Relaxed structures: NbV2B6

In NbV2B6, every Nb atom was replaced by Zr, Mo or W. Each began in the structure of NbV2B6, and the atoms and the lattice relaxed within its symmetry.

NbV2B6 (P6/mmm), relaxed in PBEsol (our DFT code):
{"group": "P6/mmm", "cell": {"a": 5.237, "c": 3.108}, "sites": [["B", "6k", 0, 0.3378, 0.5], ["Nb", "1a", 0, 0, 0], ["V", "2c", "1/3", "2/3", 0]]}

NbV2B6 (P6/mmm), relaxed in WC (GPAW):
{"group": "P6/mmm", "cell": {"a": 5.24, "c": 3.123}, "sites": [["B", "6k", 0, 0.3376, 0.5], ["Nb", "1a", 0, 0, 0], ["V", "2c", "1/3", "2/3", 0]]}

ZrV2B6 (P6/mmm), relaxed in PBEsol (our DFT code):
{"group": "P6/mmm", "cell": {"a": 5.27, "c": 3.195}, "sites": [["B", "6k", 0, 0.3397, 0.5], ["V", "2c", "1/3", "2/3", 0], ["Zr", "1a", 0, 0, 0]]}

ZrV2B6 (P6/mmm), relaxed in WC (GPAW):
{"group": "P6/mmm", "cell": {"a": 5.272, "c": 3.211}, "sites": [["B", "6k", 0, 0.3395, 0.5], ["V", "2c", "1/3", "2/3", 0], ["Zr", "1a", 0, 0, 0]]}

MoV2B6 (P6/mmm), relaxed in WC (GPAW):
{"group": "P6/mmm", "cell": {"a": 5.225, "c": 3.07}, "sites": [["B", "6k", 0, 0.337, 0.5], ["Mo", "1a", 0, 0, 0], ["V", "2c", "1/3", "2/3", 0]]}

WV2B6 (P6/mmm), relaxed in WC (GPAW):
{"group": "P6/mmm", "cell": {"a": 5.222, "c": 3.084}, "sites": [["B", "6k", 0, 0.3368, 0.5], ["V", "2c", "1/3", "2/3", 0], ["W", "1a", 0, 0, 0]]}

ZrV2B6 (P6/mmm), held on the lattice of NbV2B6, relaxed in r2SCAN (our DFT code):
{"group": "P6/mmm", "cell": {"a": 5.247, "c": 3.136}, "sites": [["B", "6k", 0, 0.3404, 0.5], ["V", "2c", "1/3", "2/3", 0], ["Zr", "1a", 0, 0, 0]]}

ZrV2B6 (P6/mmm), held on the lattice of NbV2B6, relaxed in PBEsol (our DFT code):
{"group": "P6/mmm", "cell": {"a": 5.237, "c": 3.108}, "sites": [["B", "6k", 0, 0.3402, 0.5], ["V", "2c", "1/3", "2/3", 0], ["Zr", "1a", 0, 0, 0]]}

ZrV2B6 (P6/mmm), held on the lattice of NbV2B6, relaxed in WC (GPAW):
{"group": "P6/mmm", "cell": {"a": 5.24, "c": 3.123}, "sites": [["B", "6k", 0, 0.34, 0.5], ["V", "2c", "1/3", "2/3", 0], ["Zr", "1a", 0, 0, 0]]}
